Relaxed structures: Ir3Co4Ag

In Ir3Co4Ag, every Ir atom was replaced by Ni, Cu, Ru or Rh. Each began in the structure of Ir3Co4Ag, and the atoms and the lattice relaxed within its symmetry.

Ir3Co4Ag (Cm), spin-polarized, relaxed in r2SCAN:
{"group": "Cm", "cell": {"a": 9.869, "b": 2.723, "c": 8.901, "beta": 118.86}, "sites": [["Ag", "2a", 0.3894, 0.5, 0.3101], ["Co", "2a", 0.1252, 0, 0.7013], ["Co", "2a", 0.1575, 0.5, 0.481], ["Co", "2a", 0.3547, 0.5, 0.7648], ["Co", "2a", 0.3892, 0, 0.567], ["Ir", "2a", 0.1065, 0.5, 0.9477], ["Ir", "2a", 0.1156, 0, 0.2158], ["Ir", "2a", 0.362, 0, 0.0124]]}

Rh3Co4Ag (Cm), spin-polarized, relaxed in r2SCAN (doubtful):
{"group": "Cm", "cell": {"a": 9.874, "b": 2.733, "c": 8.805, "beta": 119.3}, "sites": [["Ag", "2a", 0.3881, 0.5, 0.3075], ["Co", "2a", 0.1261, 0, 0.7008], ["Co", "2a", 0.1573, 0.5, 0.4799], ["Co", "2a", 0.3542, 0.5, 0.7691], ["Co", "2a", 0.3892, 0, 0.5699], ["Rh", "2a", 0.1039, 0.5, 0.9399], ["Rh", "2a", 0.1179, 0, 0.2172], ["Rh", "2a", 0.3634, 0, 0.0157]]}

Cu3Co4Ag (Cm), held on the lattice of Ir3Co4Ag, spin-polarized, relaxed in PBEsol:
{"group": "Cm", "cell": {"a": 9.788, "b": 2.662, "c": 8.961, "beta": 119.39}, "sites": [["Ag", "2a", 0.1247, 0, 0.7175], ["Co", "2a", 0.1149, 0.5, 0.444], ["Co", "2a", 0.1343, 0, 0.2309], ["Co", "2a", 0.3514, 0, 0.5079], ["Co", "2a", 0.3737, 0.5, 0.2906], ["Cu", "2a", 0.1318, 0.5, 0.9889], ["Cu", "2a", 0.3844, 0.5, 0.7788], ["Cu", "2a", 0.3847, 0, 0.0414]]}
